Relaxed structures: CrPt5

Films of CrPt5 with (010) faces were cut to different thicknesses. Each has the bulk's composition, and bare surfaces. The in-plane lattice was held at the bulk's, and all atoms relaxed.

CrPt5 (Cmmm), spin-polarized, relaxed in r2SCAN:
{"group": "Cmmm", "cell": {"a": 3.89, "b": 11.766, "c": 3.927}, "sites": [["Cr", "2a", 0, 0, 0], ["Pt", "2c", 0, 0.5, 0.5], ["Pt", "4i", 0, 0.3399, 0], ["Pt", "4j", 0, 0.1656, 0.5]]}

The (010) surface of CrPt5 (Cmmm), 5.8 Å film, spin-polarized, relaxed in r2SCAN:
6
Lattice="3.9268 0 0 0 3.8899 0 0 0 16.8257" pbc="T T F"
Pt 0 0 6.56
Pt 1.963 1.945 6.559
Pt 1.963 0 8.413
Cr 0 1.945 8.413
Pt 0 0 10.266
Pt 1.963 1.945 10.267

The (010) surface of CrPt5 (Cmmm), 5.8 Å film, spin-polarized, relaxed in PBEsol:
6
Lattice="3.8964 0 0 0 3.8544 0 0 0 16.8257" pbc="T T F"
Pt 0 0 6.585
Pt 1.948 1.927 6.583
Pt 1.948 0 8.413
Cr 0 1.927 8.413
Pt 0 0 10.24
Pt 1.948 1.927 10.243

The (010) surface of CrPt5 (Cmmm), 11.7 Å film, spin-polarized, relaxed in r2SCAN:
12
Lattice="3.9268 0 0 0 3.8899 0 0 0 22.6551" pbc="T T F"
Pt 0 0 6.537
Pt 1.963 1.945 6.517
Pt 1.963 0 8.388
Cr 0 1.945 8.352
Pt 0 0 10.263
Pt 1.963 1.945 10.334
Pt 1.963 0 12.321
Pt 0 1.945 12.392
Cr 0 0 14.303
Pt 1.963 1.945 14.268
Pt 1.963 0 16.138
Pt 0 1.945 16.118

The (010) surface of CrPt5 (Cmmm), 11.7 Å film, spin-polarized, relaxed in PBEsol:
12
Lattice="3.8964 0 0 0 3.8544 0 0 0 22.6551" pbc="T T F"
Pt 0 0 6.586
Pt 1.948 1.927 6.575
Pt 1.948 0 8.417
Cr 0 1.927 8.372
Pt 0 0 10.277
Pt 1.948 1.927 10.33
Pt 1.948 0 12.325
Pt 0 1.927 12.378
Pt 1.948 1.927 14.238
Cr 0 0 14.283
Pt 1.948 0 16.08
Pt 0 1.927 16.069

The (010) surface of CrPt5 (Cmmm), 17.5 Å film, spin-polarized, relaxed in r2SCAN:
18
Lattice="3.9268 0 0 0 3.8899 0 0 0 28.4846" pbc="T T F"
Pt 0 0 6.51
Pt 1.963 1.945 6.494
Cr 0 1.945 8.326
Pt 1.963 0 8.364
Pt 0 0 10.244
Pt 1.963 1.945 10.296
Pt 1.963 0 12.28
Pt 0 1.945 12.366
Cr 0 0 14.242
Pt 1.963 1.945 14.242
Pt 0 1.945 16.119
Pt 1.963 0 16.204
Pt 0 0 18.24
Pt 1.963 1.945 18.189
Pt 1.963 0 20.12
Cr 0 1.945 20.159
Pt 0 0 21.975
Pt 1.963 1.945 21.99

The (010) surface of CrPt5 (Cmmm), 17.5 Å film, spin-polarized, relaxed in PBEsol:
18
Lattice="3.8964 0 0 0 3.8544 0 0 0 28.4846" pbc="T T F"
Pt 0 0 6.586
Pt 1.948 1.927 6.58
Pt 1.948 0 8.418
Cr 0 1.927 8.373
Pt 0 0 10.28
Pt 1.948 1.927 10.325
Pt 1.948 0 12.324
Pt 0 1.927 12.376
Cr 0 0 14.242
Pt 1.948 1.927 14.242
Pt 0 1.927 16.109
Pt 1.948 0 16.161
Pt 0 0 18.204
Pt 1.948 1.927 18.159
Pt 1.948 0 20.067
Cr 0 1.927 20.112
Pt 0 0 21.899
Pt 1.948 1.927 21.905
